Computed properties of Mg4SiGe3N8 (P-4)

This crystal was modelled from CaSiN2 (I-42d) by replacing Ca by Ba, then replacing 75% of the Si by Ge in an ordered pattern, then replacing Ba by Mg.

We optimised the atoms and lattice with plane-wave HSE06 in VASP, keeping the symmetry. For comparison we relaxed it with r2SCAN (VASP) and the machine-learned potential PET-OMAD-S.

Computing times, on virtual CPUs of a shared Intel Xeon server
Method | k-points | One run
HSE06 (VASP) | 3×3×2 | 3.8 min on 8 CPUs
r2SCAN (VASP) | 4×4×3 | 3.1 min on 1 CPU
DD-r2SCANH (VASP) | 2×2×2 | 2.4 min on 4 CPUs
PET-OMAD-S | n/a | under 1 s on 1 CPU
One run is the wall time to compute the 16-atom cell from scratch, at fixed geometry with those k-points, plus any analysis of its bands, orbitals and charges, which differs between methods. One run of DD-r2SCANH (VASP) leaves out the run for its permittivity. Semilocal runs correct the energies, forces and stresses of HSE06 (VASP) for a coarse k-mesh, and a single run's time leaves them out.

The cell's proportions changed by 40% as it relaxed. The HSE06 k-mesh is coarse, which can put its gap about 0.1 eV off.

{"space_group": "P-4 (No. 81)", "abc_angstrom": [4.652, 4.652, 8.399], "angles": [90, 90, 90], "sites": [["N", "4h", 0.2902, 0.2516, 0.1284], ["N", "4h", 0.199, 0.2411, 0.6167], ["Si", "1b", 0, 0, 0.5], ["Ge", "1c", 0.5, 0.5, 0], ["Ge", "2g", 0.5, 0, 0.2556], ["Mg", "1a", 0, 0, 0], ["Mg", "1d", 0.5, 0.5, 0.5], ["Mg", "2g", 0, 0.5, 0.2575]]}

At 0 K, PET-OMAD-S finds no imaginary vibration in a supercell of 64 atoms.

Property | HSE06 | r2SCAN | PET-OMAD-S
Band gap (eV) | 4.49 | 3.61 | n/a
Formation energy (eV/atom) | −0.808 | −0.910 | −0.831
Volume per atom (Å³) | 11.36 | 11.41 | 11.49
Bulk modulus (GPa) | n/a | n/a | 157
Harmonic-mean electron mass (m_e) | n/a | 0.279 | n/a

In HSE06 the gap is direct; the valence edge is mainly N p. TASK in the program GPAW has no result, as it didn't converge within the allowed steps.